Relaxed structures: BiSb3S3Te3

In BiSb3S3Te3, every Bi atom was replaced by Sc, Ga, As or In. Each began in the structure of BiSb3S3Te3, and the atoms and the lattice relaxed within its symmetry.

BiSb3S3Te3 (Pm), relaxed in rev-vdW-DF2 (VASP):
{"group": "Pm", "cell": {"a": 7.183, "b": 4.156, "c": 10.195, "beta": 104.16}, "sites": [["Bi", "1b", 0.115, 0.5, 0.801], ["S", "1a", 0.2293, 0, 0.6527], ["S", "1b", 0.2823, 0.5, 0.3214], ["S", "1b", 0.4911, 0.5, 0.0069], ["Sb", "1a", 0.3994, 0, 0.177], ["Sb", "1a", 0.5715, 0, 0.8099], ["Sb", "1b", 0.9206, 0.5, 0.2126], ["Te", "1a", 0.8098, 0, 0.3861], ["Te", "1a", 0.9966, 0, 0.9962], ["Te", "1b", 0.6844, 0.5, 0.6363]]}

ScSb3S3Te3 (Pm), relaxed in rev-vdW-DF2 (VASP):
{"group": "Pm", "cell": {"a": 7.092, "b": 4.064, "c": 10.264, "beta": 104.56}, "sites": [["S", "1a", 0.2083, 0, 0.6821], ["S", "1b", 0.2827, 0.5, 0.319], ["S", "1b", 0.4675, 0.5, 0.9919], ["Sb", "1a", 0.3927, 0, 0.1734], ["Sb", "1a", 0.5727, 0, 0.8047], ["Sb", "1b", 0.9169, 0.5, 0.2058], ["Sc", "1b", 0.1361, 0.5, 0.8149], ["Te", "1a", 0.0016, 0, 0.9838], ["Te", "1a", 0.8108, 0, 0.3803], ["Te", "1b", 0.7107, 0.5, 0.6441]]}

GaSb3S3Te3 (Pm), relaxed in rev-vdW-DF2 (VASP):
{"group": "Pm", "cell": {"a": 6.99, "b": 3.973, "c": 10.158, "beta": 102.68}, "sites": [["Ga", "1b", 0.0595, 0.5, 0.7667], ["S", "1a", 0.2085, 0, 0.6774], ["S", "1b", 0.2864, 0.5, 0.3334], ["S", "1b", 0.5271, 0.5, 0.0225], ["Sb", "1a", 0.4109, 0, 0.1993], ["Sb", "1a", 0.5754, 0, 0.8307], ["Sb", "1b", 0.9071, 0.5, 0.1845], ["Te", "1a", 0.0263, 0, 0.9721], ["Te", "1a", 0.8206, 0, 0.3788], ["Te", "1b", 0.6782, 0.5, 0.6346]]}

AsSb3S3Te3 (Pm), relaxed in rev-vdW-DF2 (VASP):
{"group": "Pm", "cell": {"a": 6.985, "b": 4.043, "c": 10.22, "beta": 104.31}, "sites": [["As", "1b", 0.0892, 0.5, 0.7945], ["S", "1a", 0.2024, 0, 0.6683], ["S", "1b", 0.2911, 0.5, 0.3237], ["S", "1b", 0.5032, 0.5, 0.007], ["Sb", "1a", 0.4086, 0, 0.1834], ["Sb", "1a", 0.5615, 0, 0.8217], ["Sb", "1b", 0.9129, 0.5, 0.1955], ["Te", "1a", 0.0077, 0, 0.9803], ["Te", "1a", 0.8234, 0, 0.3825], ["Te", "1b", 0.7, 0.5, 0.643]]}

InSb3S3Te3 (Pm), relaxed in rev-vdW-DF2 (VASP):
{"group": "Pm", "cell": {"a": 7.097, "b": 4.09, "c": 10.107, "beta": 103.6}, "sites": [["In", "1b", 0.1049, 0.5, 0.7939], ["S", "1a", 0.2229, 0, 0.6687], ["S", "1b", 0.2812, 0.5, 0.3238], ["S", "1b", 0.4861, 0.5, 0.0013], ["Sb", "1a", 0.4007, 0, 0.1789], ["Sb", "1a", 0.5738, 0, 0.818], ["Sb", "1b", 0.9182, 0.5, 0.2052], ["Te", "1a", 0.0084, 0, 0.9868], ["Te", "1a", 0.8136, 0, 0.3853], ["Te", "1b", 0.6903, 0.5, 0.6381]]}

InSb3S3Te3 (Pm), held on the lattice of BiSb3S3Te3, relaxed in r2SCAN+D3(BJ) (VASP):
{"group": "Pm", "cell": {"a": 7.194, "b": 4.13, "c": 10.342, "beta": 103.82}, "sites": [["In", "1b", 0.1201, 0.5, 0.8128], ["S", "1a", 0.2243, 0, 0.683], ["S", "1b", 0.2784, 0.5, 0.309], ["S", "1b", 0.4681, 0.5, 0.9936], ["Sb", "1a", 0.3888, 0, 0.1632], ["Sb", "1a", 0.5713, 0, 0.8118], ["Sb", "1b", 0.9248, 0.5, 0.2113], ["Te", "1a", 0.0048, 0, 0.9888], ["Te", "1a", 0.8176, 0, 0.3768], ["Te", "1b", 0.7019, 0.5, 0.6497]]}

InSb3S3Te3 (Pm), held on the lattice of BiSb3S3Te3, relaxed in rev-vdW-DF2 (VASP):
{"group": "Pm", "cell": {"a": 7.183, "b": 4.156, "c": 10.195, "beta": 104.15}, "sites": [["In", "1b", 0.1153, 0.5, 0.8046], ["S", "1a", 0.2196, 0, 0.674], ["S", "1b", 0.2822, 0.5, 0.3189], ["S", "1b", 0.4767, 0.5, 0.9974], ["Sb", "1a", 0.397, 0, 0.1733], ["Sb", "1a", 0.5719, 0, 0.8129], ["Sb", "1b", 0.9227, 0.5, 0.2072], ["Te", "1a", 0.0041, 0, 0.9886], ["Te", "1a", 0.8142, 0, 0.3812], ["Te", "1b", 0.6962, 0.5, 0.642]]}
